Relaxed structures: In3P2Sb

In In3P2Sb, every In atom was replaced by Al or Ga. Each began in the structure of In3P2Sb, and the atoms and the lattice relaxed within its symmetry.

Ga3P2Sb (P3m1), relaxed in LDA (CP2K):
{"group": "P3m1", "cell": {"a": 3.974, "c": 9.771}, "sites": [["Ga", "1a", 0, 0, 0.0215], ["Ga", "1b", "1/3", "2/3", 0.6471], ["Ga", "1c", "2/3", "1/3", 0.3332], ["P", "1a", 0, 0, 0.2597], ["P", "1c", "2/3", "1/3", 0.5737], ["Sb", "1b", "1/3", "2/3", 0.9148]]}

Ga3P2Sb (P3m1), held on the lattice of In3P2Sb, relaxed in r2SCAN (VASP):
{"group": "P3m1", "cell": {"a": 4.324, "c": 10.652}, "sites": [["Ga", "1a", 0, 0, 0.0213], ["Ga", "1b", "1/3", "2/3", 0.6473], ["Ga", "1c", "2/3", "1/3", 0.3335], ["P", "1a", 0, 0, 0.2565], ["P", "1c", "2/3", "1/3", 0.5705], ["Sb", "1b", "1/3", "2/3", 0.9209]]}
